Relaxed structures: VNbO4

In VNbO4, the spins of the V atoms were started parallel, alternating in sign from one plane of V to the next, or absent. Indices refer to the conventional cell of the ordered crystal (P21). On the tetragonal axes of the simpler crystal in which V and Nb aren't told apart, (001) is of the type {101}. The atoms, the lattice and the sizes of the moments relaxed in each state.

VNbO4 (P21), spins ferromagnetic, relaxed in PBE (VASP):
{"group": "P2_1", "cell": {"a": 5.591, "b": 4.743, "c": 5.603, "beta": 115.55}, "sites": [["Nb", "2a", 0.491, 0.5016, 0.2463], ["O", "2a", 0.1513, 0.2982, 0.1048], ["O", "2a", 0.1527, 0.2003, 0.6039], ["O", "2a", 0.3509, 0.8013, 0.4037], ["O", "2a", 0.352, 0.7005, 0.9009], ["V", "2a", 0.0021, 0.4981, 0.7452]]}

VNbO4 (started in P21), spins alternating (001) planes, relaxed in PBE (VASP):
12
Lattice="0.0001 -4.7327 -0.0001 -5.5977 0.0001 -0.0028 2.4184 -0.0002 -5.069" pbc="T T T"
O 0.219 -3.76 -4.577
O -2.558 -3.315 -4.578
V -3.764 -4.719 -3.817
Nb -1.016 -2.343 -3.701
O 0.609 -1.394 -3.11
O -2.2 -0.932 -3.036
O -3.767 -3.785 -2.044
O -0.99 -3.339 -2.043
V -4.973 -2.381 -1.283
Nb -2.224 -0.022 -1.166
O -0.601 -0.972 -0.575
O -3.409 -1.435 -0.502

VNbO4 (P21), no spin, relaxed in PBE (VASP):
{"group": "P2_1", "cell": {"a": 5.569, "b": 4.776, "c": 5.574, "beta": 117.33}, "sites": [["Nb", "2a", 0.4993, 0.5002, 0.2495], ["O", "2a", 0.1426, 0.2055, 0.5965], ["O", "2a", 0.1433, 0.2943, 0.0968], ["O", "2a", 0.3457, 0.6979, 0.8906], ["O", "2a", 0.3464, 0.8026, 0.3913], ["V", "2a", 0.0003, 0.4995, 0.7496]]}

VNbO4 (P21), no spin, relaxed in AM05 (SIESTA):
{"group": "P2_1", "cell": {"a": 5.519, "b": 4.743, "c": 5.521, "beta": 117.41}, "sites": [["Nb", "2a", 0.2498, 0.5, 0.4996], ["O", "2a", 0.0955, 0.7061, 0.1408], ["O", "2a", 0.1123, 0.8039, 0.6556], ["O", "2a", 0.3881, 0.196, 0.3446], ["O", "2a", 0.4046, 0.2938, 0.8592], ["V", "2a", 0.2503, 0.0002, 0.9999]]}
